Relaxed structures: Ba2MnO3

In Ba2MnO3, one Mn atom in 4 was replaced by Cr or Ga. All runs used one cell of 24 atoms, in which the atoms and the lattice relaxed.

Cr substituting for Mn in Ba2MnO3 (C2/c), 1 in 4, spin-polarized, not the ground state, relaxed in PBE:
24
Lattice="-5.8227 -0.0129 0.0328 -2.8991 5.7993 0.018 0.8303 -0.0019 -12.797" pbc="T T T"
Ba -5.09 4.558 -12.447
O -2.354 4.701 -11.997
O -2.347 1.143 -11.056
Ba -5.158 1.193 -10.565
O -4.92 3.796 -9.822
Ba -2.286 3.43 -9.596
Mn -5.113 5.756 -9.401
O -1.003 1.204 -8.317
O -6.805 5.714 -8.297
Mn -2.668 5.758 -7.222
Ba -5.541 3.42 -7.049
O -2.912 3.798 -6.831
Ba -2.645 1.206 -6.077
O -5.386 1.139 -5.583
O -5.66 4.68 -4.628
Ba -2.613 4.579 -4.179
O -2.335 1.964 -3.435
Ba -5.539 2.356 -3.211
Mn -2.57 0.027 -2.998
O -4.376 0.144 -2.068
O -4.23 4.564 -1.926
Cr -0.154 0.017 -0.86
Ba -3.082 2.332 -0.629
O -5.953 1.945 -0.335

Ga substituting for Mn in Ba2MnO3 (C2/c), 1 in 4, spin-polarized, not the ground state, relaxed in PBE:
24
Lattice="-5.8113 0.0181 -0.0084 -2.9227 5.8293 -0.0054 0.7443 0.0005 -12.8262" pbc="T T T"
Ba -5.171 4.623 -12.425
O -2.138 4.74 -12.165
O -2.36 1.108 -11.18
Ba -5.139 1.201 -10.512
O -5.071 3.785 -9.983
Ba -2.279 3.419 -9.621
Mn -5.019 5.71 -9.357
O -6.859 5.799 -8.372
O -1.077 1.391 -8.348
Mn -2.878 5.711 -7.433
Ba -5.609 3.443 -7.106
O -2.885 3.798 -6.789
Ba -2.748 1.212 -6.179
O -5.517 1.171 -5.6
O -5.762 4.672 -4.622
Ba -2.715 4.638 -4.323
O -2.485 2.057 -3.405
Ba -5.644 2.404 -3.336
Mn -2.678 0.102 -3.075
O -4.273 4.898 -1.898
O -4.293 0.048 -1.848
Ga -0.081 0.021 -0.86
Ba -3.016 2.347 -0.669
O -6.201 1.866 -0.51
